Orthorhombic Mg2Ag3In from first principles

The starting structure is a calculated one from the Alexandria database (agm005624931).

How was it computed?
r2SCAN: meta-GGA DFT (our DFT code), gave the structure
PBEsol: plane-wave DFT (our DFT code), relaxed for itself
PET-OMAD-S: machine-learned potential, relaxed for itself

Computing times, on virtual CPUs of a shared Intel Xeon server
Method | k-points | One run
r2SCAN (our DFT code) | 7×7×4 | 1.7 min on 2 CPUs
r2SCAN (VASP) | 7×7×4 | not given
PBEsol (our DFT code) | 7×7×4 | 2.3 min on 1 CPU
r2SCAN+D3(BJ)+SOC (our DFT code) | 7×7×4 | 1.9 min on 4 CPUs
rMGGAC (VASP) | 7×7×4 | not given
HSE06 (our DFT code) | 7×7×4 | 79 s on 8 CPUs
HSEsol (our DFT code) | 7×7×4 | 63 s on 8 CPUs
PET-OMAD-S | n/a | under 1 s on 1 CPU
One run is the wall time to compute the 12-atom cell from scratch, at fixed geometry with those k-points, plus any analysis of its bands, orbitals and charges, which differs between methods.

The density of states is a broadened average over interpolated bands, and can be 20% or more from the value at the Fermi level itself. The k-mesh alone can make changes of about 3% in the density of states, so its trend here is hardly resolved.

What does the calculation predict?
Formation energy (eV/atom): r2SCAN gives −0.168, PBEsol gives −0.199, PET-OMAD-S gives −0.192
Bulk modulus (GPa): PBEsol gives 76, PET-OMAD-S gives 71
Density of states within 0.4 eV of E_F (states/eV per atom): r2SCAN gives 0.24, PBEsol gives 0.25

What is known of its stability?
At 0 K, PBEsol finds no imaginary vibration at the zone centre.

Where are the atoms?
The crystal is orthorhombic, Cmmm (No. 65), with a = 4.748 Å, b = 14.241 Å, c = 6.578 Å. Its sites are Mg 2a (0, 0, 0), 2d (0, 0, 1/2), 4i (0, 0.3337, 0); Ag 4l (0, 1/2, 0.237), 8n (0, 0.1664, 0.241); In 4j (0, 0.3380, 1/2).